Relaxed structures: Ag3Cu

In Ag3Cu, one Cu atom in 9 was replaced by Ni, Zn or Pt. All runs used one cell of 36 atoms, in which the atoms and the lattice relaxed.

Ni substituting for Cu in Ag3Cu (P-6m2), 1 in 9, relaxed in r2SCAN (doubtful: the k-mesh, or the interpolation on it, may be too coarse):
{"group": "P-6m2", "cell": {"a": 8.481, "c": 9.204}, "sites": [["Ag", "1b", 0, 0, 0.5], ["Ag", "1d", "1/3", "2/3", 0.5], ["Ag", "1f", "2/3", "1/3", 0.5], ["Ag", "6m", 0.0002, 0.3341, 0.5], ["Ag", "6n", 0.1105, 0.5553, 0.2315], ["Ag", "6n", 0.1106, 0.2211, 0.2372], ["Ag", "6n", 0.4449, 0.2225, 0.2345], ["Cu", "1c", "1/3", "2/3", 0], ["Cu", "1e", "2/3", "1/3", 0], ["Cu", "6l", 0.3219, 0.0004, 0], ["Ni", "1a", 0, 0, 0]]}

Ni substituting for Cu in Ag3Cu (P-6m2), 1 in 9, relaxed in PBEsol (doubtful: the k-mesh, or the interpolation on it, may be too coarse):
{"group": "P-6m2", "cell": {"a": 8.393, "c": 9.1}, "sites": [["Ag", "1b", 0, 0, 0.5], ["Ag", "1d", "1/3", "2/3", 0.5], ["Ag", "1f", "2/3", "1/3", 0.5], ["Ag", "6m", 0.0002, 0.3338, 0.5], ["Ag", "6n", 0.1106, 0.2213, 0.2371], ["Ag", "6n", 0.1107, 0.5554, 0.2337], ["Ag", "6n", 0.4447, 0.2224, 0.2356], ["Cu", "1c", "1/3", "2/3", 0], ["Cu", "1e", "2/3", "1/3", 0], ["Cu", "6l", 0.3256, 0.0002, 0], ["Ni", "1a", 0, 0, 0]]}

Ni substituting for Cu in Ag3Cu (P-6m2), 1 in 9, relaxed in HSE06 (doubtful: the k-mesh, or the interpolation on it, may be too coarse):
{"group": "P-6m2", "cell": {"a": 8.553, "c": 9.318}, "sites": [["Ag", "1b", 0, 0, 0.5], ["Ag", "1d", "1/3", "2/3", 0.5], ["Ag", "1f", "2/3", "1/3", 0.5], ["Ag", "6m", 0.0002, 0.3338, 0.5], ["Ag", "6n", 0.1104, 0.2208, 0.2372], ["Ag", "6n", 0.1107, 0.5553, 0.2336], ["Ag", "6n", 0.4448, 0.2224, 0.2358], ["Cu", "1c", "1/3", "2/3", 0], ["Cu", "1e", "2/3", "1/3", 0], ["Cu", "6l", 0.3232, 0.0004, 0], ["Ni", "1a", 0, 0, 0]]}

Zn substituting for Cu in Ag3Cu (P-6m2), 1 in 9, relaxed in r2SCAN (doubtful: the k-mesh, or the interpolation on it, may be too coarse):
{"group": "P-6m2", "cell": {"a": 8.552, "c": 9.116}, "sites": [["Ag", "1b", 0, 0, 0.5], ["Ag", "1d", "1/3", "2/3", 0.5], ["Ag", "1f", "2/3", "1/3", 0.5], ["Ag", "6m", 0.3332, 0.0002, 0.5], ["Ag", "6n", 0.1114, 0.5557, 0.2357], ["Ag", "6n", 0.1117, 0.2234, 0.2338], ["Ag", "6n", 0.4444, 0.2222, 0.2342], ["Cu", "1c", "1/3", "2/3", 0], ["Cu", "1e", "2/3", "1/3", 0], ["Cu", "6l", 0.0005, 0.3391, 0], ["Zn", "1a", 0, 0, 0]]}

Zn substituting for Cu in Ag3Cu (P-6m2), 1 in 9, relaxed in PBEsol (doubtful: the k-mesh, or the interpolation on it, may be too coarse):
{"group": "P-6m2", "cell": {"a": 8.444, "c": 9.057}, "sites": [["Ag", "1b", 0, 0, 0.5], ["Ag", "1d", "1/3", "2/3", 0.5], ["Ag", "1f", "2/3", "1/3", 0.5], ["Ag", "6m", 0.3332, 0.0002, 0.5], ["Ag", "6n", 0.1114, 0.5557, 0.2367], ["Ag", "6n", 0.1117, 0.2233, 0.2353], ["Ag", "6n", 0.4444, 0.2222, 0.2354], ["Cu", "1c", "1/3", "2/3", 0], ["Cu", "1e", "2/3", "1/3", 0], ["Cu", "6l", 0.0005, 0.3384, 0], ["Zn", "1a", 0, 0, 0]]}

Zn substituting for Cu in Ag3Cu (P-6m2), 1 in 9, relaxed in HSE06 (doubtful: the k-mesh, or the interpolation on it, may be too coarse):
{"group": "P-6m2", "cell": {"a": 8.648, "c": 9.194}, "sites": [["Ag", "1b", 0, 0, 0.5], ["Ag", "1d", "1/3", "2/3", 0.5], ["Ag", "1f", "2/3", "1/3", 0.5], ["Ag", "6m", 0.3332, 0.0001, 0.5], ["Ag", "6n", 0.1113, 0.5556, 0.2364], ["Ag", "6n", 0.1117, 0.2234, 0.2353], ["Ag", "6n", 0.4445, 0.2223, 0.2353], ["Cu", "1c", "1/3", "2/3", 0], ["Cu", "1e", "2/3", "1/3", 0], ["Cu", "6l", 0.0007, 0.3377, 0], ["Zn", "1a", 0, 0, 0]]}

Pt substituting for Cu in Ag3Cu (P-6m2), 1 in 9, relaxed in r2SCAN (doubtful: the k-mesh, or the interpolation on it, may be too coarse):
{"group": "P-6m2", "cell": {"a": 8.482, "c": 9.271}, "sites": [["Ag", "1b", 0, 0, 0.5], ["Ag", "1d", "1/3", "2/3", 0.5], ["Ag", "1f", "2/3", "1/3", 0.5], ["Ag", "6m", 0.3347, 0.0004, 0.5], ["Ag", "6n", 0.1106, 0.5553, 0.2323], ["Ag", "6n", 0.1122, 0.2243, 0.243], ["Ag", "6n", 0.4451, 0.2226, 0.2339], ["Cu", "1c", "1/3", "2/3", 0], ["Cu", "1e", "2/3", "1/3", 0], ["Cu", "6l", 0.0019, 0.327, 0], ["Pt", "1a", 0, 0, 0]]}

Pt substituting for Cu in Ag3Cu (P-6m2), 1 in 9, relaxed in PBEsol (doubtful: the k-mesh, or the interpolation on it, may be too coarse):
{"group": "P-6m2", "cell": {"a": 8.397, "c": 9.159}, "sites": [["Ag", "1b", 0, 0, 0.5], ["Ag", "1d", "1/3", "2/3", 0.5], ["Ag", "1f", "2/3", "1/3", 0.5], ["Ag", "6m", 0.3346, 0.0003, 0.5], ["Ag", "6n", 0.1108, 0.5554, 0.234], ["Ag", "6n", 0.1121, 0.2242, 0.2431], ["Ag", "6n", 0.445, 0.2225, 0.2351], ["Cu", "1c", "1/3", "2/3", 0], ["Cu", "1e", "2/3", "1/3", 0], ["Cu", "6l", 0.0015, 0.3288, 0], ["Pt", "1a", 0, 0, 0]]}

Pt substituting for Cu in Ag3Cu (P-6m2), 1 in 9, relaxed in HSE06 (doubtful: the k-mesh, or the interpolation on it, may be too coarse):
{"group": "P-6m2", "cell": {"a": 8.558, "c": 9.371}, "sites": [["Ag", "1b", 0, 0, 0.5], ["Ag", "1d", "1/3", "2/3", 0.5], ["Ag", "1f", "2/3", "1/3", 0.5], ["Ag", "6m", 0.3343, 0.0001, 0.5], ["Ag", "6n", 0.1106, 0.5553, 0.2337], ["Ag", "6n", 0.1117, 0.2235, 0.2425], ["Ag", "6n", 0.4452, 0.2226, 0.2357], ["Cu", "1c", "1/3", "2/3", 0], ["Cu", "1e", "2/3", "1/3", 0], ["Cu", "6l", 0.0007, 0.3252, 0], ["Pt", "1a", 0, 0, 0]]}
